Relaxed structures: HfW2RuO8

Films of HfW2RuO8 with (010) faces were cut to different thicknesses. Each has the bulk's composition, and bare surfaces. Indices refer to the conventional cell of the ordered crystal (Cmm2). On the tetragonal axes of the simpler crystal in which Ru and Hf aren't told apart, (010) is of the type {110}. The in-plane lattice was held at the bulk's, and all atoms relaxed.

HfW2RuO8 (Cmm2), relaxed in PBEsol:
{"group": "Cmm2", "cell": {"a": 6.873, "b": 6.884, "c": 5.732}, "sites": [["Hf", "2b", 0, 0.5, 0.752], ["O", "4d", 0.1882, 0, 0.7455], ["O", "4d", 0.2194, 0, 0.2662], ["O", "4e", 0, 0.2841, 0.4775], ["O", "4e", 0, 0.2927, 0.0069], ["Ru", "2a", 0, 0, 0.0293], ["W", "2a", 0, 0, 0.4843], ["W", "2b", 0, 0.5, 0.2421]]}

HfW2RuO8 (Cmm2), relaxed in r2SCAN+rVV10:
{"group": "Cmm2", "cell": {"a": 6.855, "b": 6.877, "c": 5.771}, "sites": [["Hf", "2b", 0, 0.5, 0.7509], ["O", "4d", 0.1889, 0, 0.7435], ["O", "4d", 0.22, 0, 0.2695], ["O", "4e", 0, 0.2835, 0.4773], ["O", "4e", 0, 0.2949, 0.0056], ["Ru", "2a", 0, 0, 0.0296], ["W", "2a", 0, 0, 0.4864], ["W", "2b", 0, 0.5, 0.2413]]}

The (010) surface of HfW2RuO8 (Cmm2), 3.4 Å film, relaxed in r2SCAN:
12
Lattice="6.8696 0 0 0 5.7863 0 0 0 15.9747" pbc="T T F"
O 0 0.108 6.693
O 0 2.802 6.688
Ru 3.435 0.154 7.987
W 0 1.457 7.987
O 1.972 1.536 7.987
O 4.898 1.536 7.987
W 3.435 2.723 7.987
O 2.21 4.236 7.987
O 4.659 4.236 7.987
Hf 0 4.342 7.987
O 0 0.108 9.282
O 0 2.802 9.287

The (010) surface of HfW2RuO8 (Cmm2), 3.4 Å film, relaxed in PBEsol:
12
Lattice="6.8732 0 0 0 5.7327 0 0 0 15.9747" pbc="T T F"
O 0 0.101 6.681
O 0 2.78 6.679
Ru 3.437 0.154 7.987
W 0 1.438 7.987
O 1.972 1.496 7.987
O 4.901 1.496 7.987
W 3.437 2.694 7.987
O 2.221 4.228 7.987
O 4.653 4.228 7.987
Hf 0 4.301 7.987
O 0 0.101 9.293
O 0 2.78 9.296

The (010) surface of HfW2RuO8 (Cmm2), 3.4 Å film, relaxed in r2SCAN+rVV10:
12
Lattice="6.8553 0 0 0 5.7706 0 0 0 15.9747" pbc="T T F"
O 0 0.107 6.691
O 0 2.794 6.686
Ru 3.428 0.154 7.987
W 0 1.452 7.987
O 1.966 1.529 7.987
O 4.889 1.529 7.987
W 3.428 2.715 7.987
O 2.204 4.227 7.987
O 4.652 4.227 7.987
Hf 0 4.33 7.987
O 0 0.107 9.284
O 0 2.794 9.289

The (010) surface of HfW2RuO8 (Cmm2), 6.9 Å film, relaxed in r2SCAN:
24
Lattice="6.8696 0 0 0 5.7863 0 0 0 19.4173" pbc="T T F"
O 0 0.083 6.477
O 0 2.776 6.539
Hf 0 4.342 7.725
W 0 1.382 7.796
O 2.176 4.238 7.883
O 4.694 4.238 7.883
O 1.922 1.575 7.991
O 4.947 1.575 7.991
Ru 3.435 0.163 8.06
W 3.435 2.766 8.249
O 0 0.04 9.164
O 0 2.859 9.333
O 3.435 2.859 10.084
O 3.435 0.04 10.253
W 0 2.766 11.168
Ru 0 0.163 11.358
O 1.513 1.575 11.426
O 5.357 1.575 11.426
O 1.259 4.238 11.534
O 5.611 4.238 11.534
W 3.435 1.382 11.622
Hf 3.435 4.342 11.693
O 3.435 0.083 12.94
O 3.435 2.776 12.878

The (010) surface of HfW2RuO8 (Cmm2), 6.9 Å film, relaxed in PBEsol:
24
Lattice="6.8732 0 0 0 5.7327 0 0 0 19.4173" pbc="T T F"
O 0 0.095 6.486
O 0 2.741 6.543
Hf 0 4.302 7.723
W 0 1.37 7.842
O 2.186 4.224 7.865
O 4.688 4.224 7.865
O 1.926 1.539 8.023
O 4.947 1.539 8.023
Ru 3.437 0.166 8.061
W 3.437 2.736 8.224
O 0 0.02 9.203
O 0 2.842 9.349
O 3.437 2.842 10.068
O 3.437 0.02 10.215
W 0 2.736 11.193
Ru 0 0.166 11.356
O 1.511 1.539 11.394
O 5.362 1.539 11.394
W 3.437 1.37 11.575
O 1.251 4.224 11.552
O 5.622 4.224 11.552
Hf 3.437 4.302 11.695
O 3.437 0.095 12.931
O 3.437 2.741 12.874

The (010) surface of HfW2RuO8 (Cmm2), 6.9 Å film, relaxed in r2SCAN+rVV10:
24
Lattice="6.8553 0 0 0 5.7706 0 0 0 19.4173" pbc="T T F"
O 0 0.089 6.483
O 0 2.76 6.544
Hf 0 4.327 7.722
W 0 1.375 7.817
O 2.172 4.233 7.88
O 4.684 4.233 7.88
O 1.914 1.57 8.021
O 4.941 1.57 8.021
Ru 3.428 0.166 8.063
W 3.428 2.759 8.246
O 0 0.027 9.18
O 0 2.859 9.337
O 3.428 2.859 10.08
O 3.428 0.027 10.238
W 0 2.759 11.171
Ru 0 0.166 11.354
O 1.513 1.57 11.396
O 5.342 1.57 11.396
O 1.256 4.233 11.538
O 5.599 4.233 11.538
W 3.428 1.375 11.6
Hf 3.428 4.327 11.695
O 3.428 0.089 12.934
O 3.428 2.76 12.873

The (010) surface of HfW2RuO8 (Cmm2), 10.3 Å film, relaxed in r2SCAN:
36
Lattice="6.8696 0 0 0 5.7863 0 0 0 22.8599" pbc="T T F"
O 0 0.011 6.716
O 0 2.877 6.731
W 0 1.437 7.835
O 1.944 1.572 7.904
O 4.925 1.572 7.904
O 2.162 4.281 7.939
O 4.707 4.281 7.939
Ru 3.435 0.159 7.997
W 3.435 2.783 8.118
Hf 0 4.345 8.099
O 0 0.146 9.363
O 0 2.764 9.442
O 3.435 0 9.993
O 3.435 2.763 9.974
Ru 0 0.147 11.43
W 3.435 1.345 11.43
O 1.516 1.518 11.43
O 5.354 1.518 11.43
W 0 2.744 11.43
O 1.305 4.251 11.43
O 5.565 4.251 11.43
Hf 3.435 4.36 11.43
O 3.435 0 12.866
O 3.435 2.763 12.886
O 0 2.764 13.418
O 0 0.146 13.497
W 3.435 2.783 14.742
Hf 0 4.345 14.761
Ru 3.435 0.159 14.863
O 2.162 4.281 14.921
O 4.707 4.281 14.921
W 0 1.437 15.024
O 1.944 1.572 14.956
O 4.925 1.572 14.956
O 0 0.011 16.144
O 0 2.877 16.129

The (010) surface of HfW2RuO8 (Cmm2), 10.3 Å film, relaxed in PBEsol:
36
Lattice="6.8732 0 0 0 5.7327 0 0 0 22.8599" pbc="T T F"
O 0 0.013 6.709
O 0 2.846 6.721
W 0 1.42 7.862
O 1.937 1.532 7.913
O 4.936 1.532 7.913
O 2.173 4.255 7.913
O 4.701 4.255 7.913
Ru 3.437 0.166 7.991
W 3.437 2.742 8.102
Hf 0 4.3 8.075
O 0 0.136 9.391
O 0 2.737 9.443
O 3.437 0.01 10.001
O 3.437 2.748 9.958
Ru 0 0.146 11.43
W 3.437 1.352 11.43
O 1.513 1.502 11.43
O 5.361 1.502 11.43
W 0 2.724 11.43
O 1.303 4.232 11.43
O 5.57 4.232 11.43
Hf 3.437 4.314 11.43
O 3.437 0.01 12.859
O 3.437 2.748 12.902
O 0 2.737 13.417
O 0 0.136 13.469
W 3.437 2.742 14.758
Hf 0 4.3 14.785
Ru 3.437 0.166 14.869
O 1.937 1.532 14.947
O 4.936 1.532 14.947
O 2.173 4.255 14.947
O 4.701 4.255 14.947
W 0 1.42 14.998
O 0 2.846 16.139
O 0 0.013 16.151

The (010) surface of HfW2RuO8 (Cmm2), 10.3 Å film, relaxed in r2SCAN+rVV10:
36
Lattice="6.8553 0 0 0 5.7706 0 0 0 22.8599" pbc="T T F"
O 0 0.008 6.721
O 0 2.872 6.736
W 0 1.432 7.841
O 1.939 1.568 7.913
O 4.917 1.568 7.913
O 2.156 4.275 7.949
O 4.7 4.275 7.949
Ru 3.428 0.162 8.002
W 3.428 2.778 8.123
Hf 0 4.332 8.109
O 0 0.147 9.372
O 0 2.754 9.447
O 3.428 2.752 9.977
O 3.428 5.766 9.992
Ru 0 0.144 11.43
W 3.428 1.338 11.43
O 1.513 1.511 11.43
O 5.342 1.511 11.43
W 0 2.735 11.43
O 1.304 4.241 11.43
O 5.552 4.241 11.43
Hf 3.428 4.343 11.43
O 3.428 2.752 12.883
O 3.428 5.766 12.868
O 0 2.754 13.413
O 0 0.147 13.488
W 3.428 2.778 14.737
Hf 0 4.332 14.751
Ru 3.428 0.162 14.858
O 1.939 1.568 14.947
O 4.917 1.568 14.947
O 2.156 4.275 14.911
O 4.7 4.275 14.911
W 0 1.432 15.019
O 0 0.008 16.138
O 0 2.872 16.124
